Crystal record: La2PtNiN (P4/mmm)

The starting structure is a calculated one from the Alexandria database (agm001617650).

r2SCAN: meta-GGA DFT (our DFT code), gave the structure
HSE06: hybrid DFT (our DFT code), relaxed for itself
PBEsol: plane-wave DFT (our DFT code), relaxed for itself
PET-OMat-S: machine-learned potential, relaxed for itself

Computing times, on virtual CPUs of a shared AMD EPYC server
Method | k-points | One run
r2SCAN (our DFT code) | 8×8×11 | 58 s on 1 CPU
r2SCAN (VASP) | 8×8×11 | not given
PBEsol (our DFT code) | 8×8×11 | 40 s on 1 CPU
MS-B86bl (VASP) | 8×8×11 | not given
r2SCAN (our DFT code, second run) | 8×8×11 | 37 s on 1 CPU
HSE06 (our DFT code) | 7×7×9 | 60 s on 4 CPUs
PET-OMat-S | n/a | under 1 s on 1 CPU
One run is the wall time to compute the 5-atom cell from scratch, at fixed geometry with those k-points, plus any analysis of its bands, orbitals and charges, which differs between methods.

The properties listed below are for a state with no moment on Ni. HSE06 tends to make a metal's bands too wide and its moments too large, so a GGA is often nearer to measurement. The density of states is a broadened average over interpolated bands, and can be 20% or more from the value at the Fermi level itself.

The crystal is tetragonal (P4/mmm). Its primitive cell in JSON:
{"lattice_angstrom": [[5.1675, 0.0, 0.0], [0.0, 5.1675, 0.0], [0.0, 0.0, 3.6844]], "species": ["N", "Ni", "La", "La", "Pt"], "fractional": [[0.0, 0.0, 0.5], [0.0, 0.0, 0.0], [0.0, 0.5, 0.5], [0.5, 0.0, 0.5], [0.5, 0.5, 0.0]]}

Property | r2SCAN | HSE06 | PBEsol | PET-OMat-S
Formation energy (eV/atom) | −1.027 | −1.001 | −0.944 | −0.966
Volume per atom (Å³) | 19.68 | 19.64 | 19.04 | 19.82
Bulk modulus (GPa) | n/a | 111 | 117 | 105
Density of states at E_F (states/eV per atom) | 0.76 | 0.38 | 0.79 | n/a
Shear modulus (GPa) | n/a | 41 | 37 | 30
Debye temperature from elasticity (K) | n/a | 262 | 249 | 226

It has no band gap in r2SCAN, and the states at the Fermi level are mainly La d and Ni d. It has none in HSE06 either.

At 0 K, r2SCAN finds no imaginary vibration at the zone centre, though HSE06 finds it unstable, with imaginary vibration at the zone centre (down to 195i cm⁻¹).